Computed properties of Ta4C (Pm-3m)

This crystal was modelled from V4N (Pm-3m; itself made from Fe4N by substitution) by replacing N by C, then replacing V by Ta.

PBE: plane-wave DFT (VASP), gave the structure
MACE-MPA-0: machine-learned potential, relaxed for itself
LAK: meta-GGA DFT (VASP), at the PBE geometry
PBEsol: plane-wave DFT (GPAW), relaxed for itself

Computing times, on virtual CPUs of a shared server
Method | k-points | One run
PBE (VASP) | 9×9×9 | not given
PBEsol (GPAW) | 9×9×9 | 2 min on 2 CPUs
LAK (VASP) | 9×9×9 | not given
MACE-MPA-0 | n/a | under 1 s on 1 CPU
One run is the wall time to compute the 5-atom cell from scratch, at fixed geometry with those k-points, plus any analysis of its bands, orbitals and charges, which differs between methods.

A machine-learned potential finds that this structure, once disturbed, distorts and gains at least 49 meV per atom. The density of states is a broadened average over interpolated bands, and can be 20% or more from the value at the Fermi level itself. The formation energy's elemental references include diamond-cubic C.

data_Ta4C
_symmetry_space_group_name_H-M 'Pm-3m'
_symmetry_Int_Tables_number 221
_cell_length_a 4.329
_cell_length_b 4.329
_cell_length_c 4.329
_cell_angle_alpha 90
_cell_angle_beta 90
_cell_angle_gamma 90
loop_
_atom_site_label
_atom_site_fract_x
_atom_site_fract_y
_atom_site_fract_z
C1 0.5 0.5 0.5
Ta1 0 0.5 0.5
Ta2 0 0 0

Property | PBE | MACE-MPA-0 | LAK | PBEsol
Formation energy (eV/atom) | −0.171 | −0.147 | n/a | n/a
Volume per atom (Å³) | 16.22 | 16.01 | n/a | 15.81
Bulk modulus (GPa) | 233 | 258 | n/a | n/a
Density of states at E_F (states/eV per atom) | 0.83 | n/a | 0.75 | 0.81
Shear modulus (GPa) | 31 | 51 | n/a | n/a

It has no band gap in PBE, and the states at the Fermi level are mainly Ta d.

At 0 K, MACE-MPA-0 finds it unstable, with imaginary vibration in a supercell of 40 atoms (down to 57i cm⁻¹).